Relaxed structures: LaLuZr2O7

In LaLuZr2O7, every La atom was replaced by Al, Sc or Y. Each began in the structure of LaLuZr2O7, and the atoms and the lattice relaxed within its symmetry.

YLuZr2O7 (Imma), held on the lattice of LaLuZr2O7, relaxed in PBEsol:
{"group": "Imma", "cell": {"a": 7.45, "b": 7.457, "c": 10.567}, "sites": [["Lu", "4b", 0, 0, 0.5], ["O", "4e", 0, 0.25, 0.0907], ["O", "4e", 0, 0.25, 0.3784], ["O", "4e", 0, 0.25, 0.6601], ["O", "16j", 0.2159, 0.0353, 0.8756], ["Y", "4c", 0.25, 0.25, 0.25], ["Zr", "4a", 0, 0, 0], ["Zr", "4d", 0.25, 0.25, 0.75]]}
